Relaxed structures: SbAsP2

Sheets with different numbers of (001) layers were taken from layered SbAsP2, stacked as in the bulk. Indices refer to the conventional cell of the ordered crystal (P1). Each sheet stands free in vacuum, and its atoms and in-plane lattice relaxed.

A sheet of SbAsP2 (P1), 1 layer, relaxed in PBE+D3(BJ) (VASP):
4
Lattice="3.7319 0.0002 0 -0.0002 4.1697 0 0 0 15.6578" pbc="T T F"
As 3.723 2.318 6.432
P 1.857 3.87 6.686
P 3.723 1.892 8.733
Sb 1.858 0.168 9.219

A sheet of SbAsP2 (P1), 2 layers, relaxed in PBE+D3(BJ) (VASP):
8
Lattice="3.7197 0.0002 0 -0.0003 4.2032 0 0 0 21.1134" pbc="T T F"
As 3.703 2.28 6.444
P 1.843 3.839 6.622
P 3.703 1.876 8.754
Sb 1.843 0.14 9.159
As 1.843 2.336 11.942
P 3.703 3.899 12.119
P 1.843 1.902 14.254
Sb 3.703 0.168 14.668

A sheet of SbAsP2 (P1), 3 layers, relaxed in PBE+D3(BJ) (VASP):
12
Lattice="3.7174 0.0002 0 -0.0003 4.1977 0 0 0 26.5691" pbc="T T F"
As 3.693 2.277 6.428
P 1.834 3.836 6.613
P 3.693 1.869 8.736
Sb 1.835 0.133 9.154
As 1.833 2.285 11.956
P 3.692 3.851 12.07
P 1.833 1.886 14.274
Sb 3.692 0.14 14.627
As 3.692 2.271 17.408
P 1.833 3.84 17.572
P 3.692 1.852 19.719
Sb 1.833 0.111 20.122

A sheet of SbAsP2 (P1), 4 layers, relaxed in PBE+D3(BJ) (VASP):
16
Lattice="3.7213 0.0002 0 -0.0002 4.1888 0 0 0 32.0248" pbc="T T F"
As 3.69 2.318 6.427
P 1.829 3.878 6.595
P 3.69 1.916 8.739
Sb 1.83 0.177 9.141
As 1.828 2.28 11.957
P 3.689 3.842 12.042
P 1.828 1.885 14.275
Sb 3.689 0.14 14.609
As 3.687 2.205 17.432
P 1.826 3.769 17.506
P 3.687 1.818 19.752
Sb 1.827 0.073 20.073
As 1.825 2.182 22.877
P 3.685 3.748 23.023
P 1.825 1.767 25.191
Sb 3.686 0.031 25.58
